Crystal record: DyNi2Sb2 (P4/nmm)

The starting structure is Materials Project mp-1080718.

VASP relaxed the atoms and the lattice in PBE, with PBE PAW potentials (Ni_pv, Sb, Dy_3), a 520 eV cutoff, Gaussian smearing of 0.1 eV and 6×6×3 k-points along the computed cell's own vectors. The spins are collinear and spin–orbit coupling is left out, so no moment has an orbital part. An atom's moment is the part within a sphere round it, so the atoms' moments needn't add up to the cell's.

Computing times, on virtual CPUs of a shared Intel Xeon server
Method | k-points | Work | Runs | Total CPU time
PBE (VASP) | 6×6×3 | 1 cell of 10 atoms, relaxed | 5 | 4.4 h
A total includes any relaxation, mostly from another method's geometry, and further runs for band edges, spin states, other properties or references, whose cells and meshes can differ.

The 4f electrons of Dy are frozen in the core, as in Dy³⁺, so no computed moment includes theirs. By Hund's rules the free ion has 10 μB, from spin and orbit together, and a crystal's field can lower that. The PBE formation energy is against the pure elements, each relaxed by the same method, and has no fitted corrections. In a test on known compounds, such values lay typically 0.05 eV per atom from measured enthalpies, and over 0.18 in one case of ten. It doesn't show whether the crystal is stable against other compounds.

The crystal is tetragonal (P4/nmm). Its 10-atom cell in POSCAR format:
DyNi2Sb2
1.0
4.398 0 0
0 4.398 0
0 0 10.05
Ni Sb Dy
4 4 2
Direct
0 0 0
0.5 0.5 0
0 0.5 0.6288
0.5 0 0.3712
0 0 0.5
0.5 0.5 0.5
0 0.5 0.8728
0.5 0 0.1272
0 0.5 0.2324
0.5 0 0.7676

Spin moments in μB, without the 4f electrons of Dy, in the same order of atoms:
PBE: 0.00 0.00 0.00 0.00 0.00 0.00 0.00 0.00 0.00 0.00

Net spin moment of the 10-atom cell, without the 4f electrons of Dy: PBE gives 0.00 μB
Formation energy: PBE gives −0.560 eV/atom
Volume: PBE gives 19.44 Å³ per atom

In PBE the state given has no atom with a moment of 0.1 μB or more, and no gap or one of under 0.1 eV. Its spins started with sizes of 1.5 μB on Ni. The crystal was first relaxed from a start with parallel spins, and two other patterns of signs were then tried at that geometry. Both ended with much the same moments as the first. An order that wasn't tried may lie lower. The relaxation kept the symmetry of the atoms and their starting spins. Any distortions of under 0.02 Å were then averaged out.